Relaxed structures: TiSiC2

Biaxial strain was applied to TiSiC2 in the (0001) plane. Positive strain is tensile. Indices refer to the conventional cell of the ordered crystal (P63mc). The atoms and the rest of the lattice relaxed, so that the only stress is the imposed one.

TiSiC2 (P63mc), -1.5% biaxial strain in the (0001) plane, relaxed in PBEsol (Quantum ESPRESSO):
{"group": "P6_3mc", "cell": {"a": 3.121, "c": 10.728}, "sites": [["C", "2a", 0, 0, 0.4891], ["C", "2b", "1/3", "2/3", 0.758], ["Si", "2a", 0, 0, 0.3118], ["Ti", "2b", "1/3", "2/3", 0.5652]]}

TiSiC2 (P63mc), +1.5% biaxial strain in the (0001) plane, relaxed in PBEsol (Quantum ESPRESSO):
{"group": "P6_3mc", "cell": {"a": 3.216, "c": 10.548}, "sites": [["C", "2a", 0, 0, 0.4916], ["C", "2b", "1/3", "2/3", 0.7581], ["Si", "2a", 0, 0, 0.3113], ["Ti", "2b", "1/3", "2/3", 0.563]]}

TiSiC2 (P63mc), +3% biaxial strain in the (0001) plane, relaxed in PBEsol (Quantum ESPRESSO):
{"group": "P6_3mc", "cell": {"a": 3.264, "c": 10.456}, "sites": [["C", "2a", 0, 0, 0.493], ["C", "2b", "1/3", "2/3", 0.7581], ["Si", "2a", 0, 0, 0.3111], ["Ti", "2b", "1/3", "2/3", 0.5619]]}

TiSiC2 (P63mc), +3% biaxial strain in the (0001) plane, other dimensions held, relaxed in PBEsol (Quantum ESPRESSO):
{"group": "P6_3mc", "cell": {"a": 3.264, "c": 10.638}, "sites": [["C", "2a", 0, 0, 0.4922], ["C", "2b", "1/3", "2/3", 0.7578], ["Si", "2a", 0, 0, 0.3116], ["Ti", "2b", "1/3", "2/3", 0.5624]]}
